CoIn2 (P4/mmm)

The starting structure is a calculated one from the Alexandria database (agm003158064).

We optimised the atoms and lattice with plane-wave r2SCAN in our DFT code, keeping the symmetry. For comparison we relaxed it with the hybrid HSE06 (our DFT code).

Computing times, on virtual CPUs of a shared AMD EPYC server
Method | k-points | One run
r2SCAN (our DFT code) | 9×9×14 | 30 s on 1 CPU
r2SCAN (VASP) | 9×9×14 | not given
r2SCAN+rVV10 (our DFT code) | 9×9×14 | 37 s on 1 CPU
HSE06 (our DFT code) | 7×7×11 | 35 s on 2 CPUs
PBEsol+DMFT (w2dynamics) | 18×12×12 | not given
One run is the wall time to compute the 3-atom cell from scratch, at fixed geometry with those k-points, plus any analysis of its bands, orbitals and charges, which differs between methods. DMFT's k-points and times are for primitive cells, which can have fewer atoms, and one run covers its bands and all the iterations of its loop.

The properties listed below are for a state with no moment on Co. The plasma energy is the unscreened one, from the bands' slopes on the Fermi surface, which was sampled on a fine grid of its own, and not on the k-mesh. It is not the plasmon's energy, which is shifted by transitions between bands. Among metals that have been measured, Drude fits to optical data mostly come within 10% of such values for simple and noble metals. They are up to about 40% lower for transition metals and their compounds, and lower still for strongly correlated ones. The mean over directions is a root mean square. The product ρλ of resistivity and mean free path follows from the Fermi surface alone, which was sampled on a fine grid of its own, and not on the k-mesh. It assumes one mean free path λ for all electrons, and gives neither ρ nor λ by itself. The smaller it is, the less resistivity a thin film's or wire's surfaces add. As a guide to real films it is rough: among metals that have been measured, fits to resistivity against thickness match it for some, and are larger for most, at times tenfold. The mean over directions is a harmonic one, and can be far from the value in any one direction: here the values in the basal plane and along c differ by a factor of up to 2.1. HSE06 tends to make a metal's bands too wide and its moments too large, so a GGA is often nearer to measurement.

data_CoIn2
_symmetry_space_group_name_H-M 'P4/mmm'
_symmetry_Int_Tables_number 123
_cell_length_a 4.453
_cell_length_b 4.453
_cell_length_c 2.9
_cell_angle_alpha 90
_cell_angle_beta 90
_cell_angle_gamma 90
loop_
_atom_site_label
_atom_site_fract_x
_atom_site_fract_y
_atom_site_fract_z
Co1 0 0 0
In1 0 0.5 0.5

Method | Formation energy (eV/atom) | Volume per atom (Å³) | Drude plasma energy (mean over directions), in eV | Resistivity times mean free path, ρλ (mean over directions), in 10⁻¹⁶ Ω m²
r2SCAN | 0.045 | 19.17 | 5.20 | 10.9
HSE06 | 0.196 | 19.00 | n/a | n/a

It has no band gap in r2SCAN, and the states at the Fermi level are mainly Co d. It has none in HSE06 either. Dynamical mean-field theory (PBEsol+DMFT in w2dynamics; U = 7.3 eV and J = 0.88 eV on Co d) describes the paramagnet at 600 K. Such results depend on U and J. The paramagnet is a Fermi liquid. It has a mass enhancement of 1.4 and no large unscreened d moment.

A sample of this composition has been made, with a cell that fits C2/c (Gulay et al., 2022).

At 0 K, r2SCAN finds no imaginary vibration at the zone centre, though PBEsol in our DFT code finds an imaginary vibration in a supercell of 648 atoms, which may only come from too few k-points. In r2SCAN it is unstable against its elements.